Relaxed structures: C5H5Cl3Ti

In C5H5Cl3Ti at 1.5 GPa, every Ti atom was replaced by Zr or Hf. Each began in the structure of C5H5Cl3Ti, and the atoms and the lattice relaxed at 1.5 GPa within its symmetry.

C5H5Cl3Ti (P21/m), at 1.5 GPa, relaxed in HSE06+D3 (VASP):
{"group": "P2_1/m", "cell": {"a": 6.309, "b": 10.146, "c": 6.396, "beta": 116.7}, "sites": [["C", "2e", 0.3557, 0.75, 0.1285], ["C", "4f", 0.2706, 0.1807, 0.7883], ["C", "4f", 0.4987, 0.6378, 0.1617], ["Cl", "2e", 0.3431, 0.75, 0.5988], ["Cl", "4f", 0.1376, 0.0795, 0.2835], ["H", "2e", 0.1712, 0.75, 0.09], ["H", "4f", 0.1191, 0.1181, 0.7471], ["H", "4f", 0.4439, 0.5369, 0.1593], ["Ti", "2e", 0.3537, 0.25, 0.4861]]}

C5H5Cl3Ti (P21/m), at 1.5 GPa, relaxed in rVV10 (our DFT code):
{"group": "P2_1/m", "cell": {"a": 6.232, "b": 10.111, "c": 6.347, "beta": 116.32}, "sites": [["C", "2e", 0.3499, 0.75, 0.1212], ["C", "4f", 0.2688, 0.1799, 0.7924], ["C", "4f", 0.4957, 0.6364, 0.1553], ["Cl", "2e", 0.3283, 0.75, 0.5988], ["Cl", "4f", 0.1373, 0.0771, 0.2787], ["H", "2e", 0.162, 0.75, 0.0812], ["H", "4f", 0.1143, 0.1168, 0.7483], ["H", "4f", 0.44, 0.5345, 0.1523], ["Ti", "2e", 0.3581, 0.25, 0.4843]]}

C5H5Cl3Ti (P21/m), at 1.5 GPa, relaxed in r2SCAN+D3(BJ) (our DFT code):
{"group": "P2_1/m", "cell": {"a": 6.223, "b": 10.123, "c": 6.334, "beta": 116.53}, "sites": [["C", "2e", 0.3483, 0.75, 0.1217], ["C", "4f", 0.2726, 0.1805, 0.7953], ["C", "4f", 0.4933, 0.6373, 0.1547], ["Cl", "2e", 0.333, 0.75, 0.5971], ["Cl", "4f", 0.1385, 0.0783, 0.2843], ["H", "2e", 0.162, 0.75, 0.0848], ["H", "4f", 0.1188, 0.1179, 0.752], ["H", "4f", 0.4384, 0.5362, 0.1531], ["Ti", "2e", 0.3578, 0.25, 0.4884]]}

C5H5Cl3Ti (P21/m), at 1.5 GPa, relaxed in r2SCAN+D3(BJ)+SOC (our DFT code):
{"group": "P2_1/m", "cell": {"a": 6.224, "b": 10.119, "c": 6.334, "beta": 116.5}, "sites": [["C", "2e", 0.3488, 0.75, 0.1224], ["C", "4f", 0.2722, 0.1805, 0.7947], ["C", "4f", 0.4938, 0.6372, 0.1553], ["Cl", "2e", 0.3331, 0.75, 0.5977], ["Cl", "4f", 0.1382, 0.0783, 0.2836], ["H", "2e", 0.1626, 0.75, 0.0856], ["H", "4f", 0.1184, 0.1178, 0.7514], ["H", "4f", 0.439, 0.536, 0.1536], ["Ti", "2e", 0.3575, 0.25, 0.4877]]}

C5H5Cl3Zr (P21/m), at 1.5 GPa, relaxed in HSE06+D3 (VASP):
{"group": "P2_1/m", "cell": {"a": 6.336, "b": 10.407, "c": 6.543, "beta": 115.83}, "sites": [["C", "2e", 0.3474, 0.75, 0.1145], ["C", "4f", 0.2826, 0.1823, 0.8088], ["C", "4f", 0.4888, 0.6405, 0.1443], ["Cl", "2e", 0.3108, 0.75, 0.5911], ["Cl", "4f", 0.139, 0.0702, 0.2863], ["H", "2e", 0.1643, 0.75, 0.0777], ["H", "4f", 0.133, 0.121, 0.7718], ["H", "4f", 0.4333, 0.5421, 0.1389], ["Zr", "2e", 0.3602, 0.25, 0.4856]]}

C5H5Cl3Zr (P21/m), at 1.5 GPa, relaxed in rVV10 (our DFT code):
{"group": "P2_1/m", "cell": {"a": 6.148, "b": 10.41, "c": 6.499, "beta": 115.48}, "sites": [["C", "2e", 0.3243, 0.75, 0.0957], ["C", "4f", 0.2935, 0.1817, 0.8322], ["C", "4f", 0.4702, 0.6396, 0.1235], ["Cl", "2e", 0.2881, 0.75, 0.5812], ["Cl", "4f", 0.1446, 0.0668, 0.2979], ["H", "2e", 0.1354, 0.75, 0.0607], ["H", "4f", 0.1389, 0.1202, 0.7959], ["H", "4f", 0.4129, 0.5407, 0.1189], ["Zr", "2e", 0.37, 0.25, 0.4986]]}

C5H5Cl3Zr (P21/m), at 1.5 GPa, relaxed in r2SCAN+D3(BJ) (our DFT code):
{"group": "P2_1/m", "cell": {"a": 6.152, "b": 10.43, "c": 6.484, "beta": 115.71}, "sites": [["C", "2e", 0.3236, 0.75, 0.0951], ["C", "4f", 0.2966, 0.1823, 0.833], ["C", "4f", 0.4686, 0.6405, 0.1228], ["Cl", "2e", 0.2901, 0.75, 0.5775], ["Cl", "4f", 0.1471, 0.0682, 0.3027], ["H", "2e", 0.1363, 0.75, 0.0615], ["H", "4f", 0.1427, 0.1213, 0.7961], ["H", "4f", 0.4121, 0.5424, 0.1189], ["Zr", "2e", 0.3713, 0.25, 0.502]]}

C5H5Cl3Zr (P21/m), at 1.5 GPa, relaxed in r2SCAN+D3(BJ)+SOC (our DFT code):
{"group": "P2_1/m", "cell": {"a": 6.145, "b": 10.437, "c": 6.482, "beta": 115.66}, "sites": [["C", "2e", 0.3231, 0.75, 0.0946], ["C", "4f", 0.2967, 0.1823, 0.8337], ["C", "4f", 0.4683, 0.6406, 0.1222], ["Cl", "2e", 0.2896, 0.75, 0.5771], ["Cl", "4f", 0.1473, 0.0683, 0.3034], ["H", "2e", 0.1357, 0.75, 0.0611], ["H", "4f", 0.1427, 0.1214, 0.7968], ["H", "4f", 0.4117, 0.5425, 0.1184], ["Zr", "2e", 0.3713, 0.25, 0.5026]]}

C5H5Cl3Hf (P21/m), at 1.5 GPa, relaxed in HSE06+D3 (VASP):
{"group": "P2_1/m", "cell": {"a": 6.336, "b": 10.351, "c": 6.546, "beta": 115.95}, "sites": [["C", "2e", 0.3501, 0.75, 0.1178], ["C", "4f", 0.2793, 0.1819, 0.804], ["C", "4f", 0.4917, 0.6398, 0.1485], ["Cl", "2e", 0.3197, 0.75, 0.5954], ["Cl", "4f", 0.1384, 0.0727, 0.2846], ["H", "2e", 0.1668, 0.75, 0.0804], ["H", "4f", 0.1296, 0.1204, 0.7667], ["H", "4f", 0.4363, 0.5409, 0.1427], ["Hf", "2e", 0.3586, 0.25, 0.4862]]}

C5H5Cl3Hf (P21/m), at 1.5 GPa, relaxed in rVV10 (our DFT code):
{"group": "P2_1/m", "cell": {"a": 6.15, "b": 10.333, "c": 6.522, "beta": 115.66}, "sites": [["C", "2e", 0.3222, 0.75, 0.0958], ["C", "4f", 0.2951, 0.1812, 0.8316], ["C", "4f", 0.4683, 0.6387, 0.124], ["Cl", "2e", 0.2941, 0.75, 0.5832], ["Cl", "4f", 0.1456, 0.0688, 0.3003], ["H", "2e", 0.1332, 0.75, 0.0607], ["H", "4f", 0.1404, 0.1193, 0.7952], ["H", "4f", 0.4111, 0.5391, 0.1189], ["Hf", "2e", 0.3722, 0.25, 0.5028]]}

C5H5Cl3Hf (P21/m), at 1.5 GPa, relaxed in r2SCAN+D3(BJ) (our DFT code):
{"group": "P2_1/m", "cell": {"a": 6.165, "b": 10.358, "c": 6.498, "beta": 115.84}, "sites": [["C", "2e", 0.3252, 0.75, 0.0972], ["C", "4f", 0.2949, 0.1818, 0.8293], ["C", "4f", 0.4703, 0.6397, 0.1259], ["Cl", "2e", 0.2985, 0.75, 0.5811], ["Cl", "4f", 0.1469, 0.071, 0.3022], ["H", "2e", 0.1379, 0.75, 0.0628], ["H", "4f", 0.1412, 0.1205, 0.7922], ["H", "4f", 0.4138, 0.5409, 0.1213], ["Hf", "2e", 0.3716, 0.25, 0.5041]]}

C5H5Cl3Hf (P21/m), at 1.5 GPa, relaxed in r2SCAN+D3(BJ)+SOC (our DFT code):
{"group": "P2_1/m", "cell": {"a": 6.165, "b": 10.358, "c": 6.496, "beta": 115.84}, "sites": [["C", "2e", 0.3263, 0.75, 0.0983], ["C", "4f", 0.2937, 0.1818, 0.8281], ["C", "4f", 0.4714, 0.6397, 0.127], ["Cl", "2e", 0.2995, 0.75, 0.582], ["Cl", "4f", 0.1462, 0.0711, 0.3011], ["H", "2e", 0.1391, 0.75, 0.0639], ["H", "4f", 0.14, 0.1205, 0.7909], ["H", "4f", 0.415, 0.5409, 0.1225], ["Hf", "2e", 0.3707, 0.25, 0.5032]]}
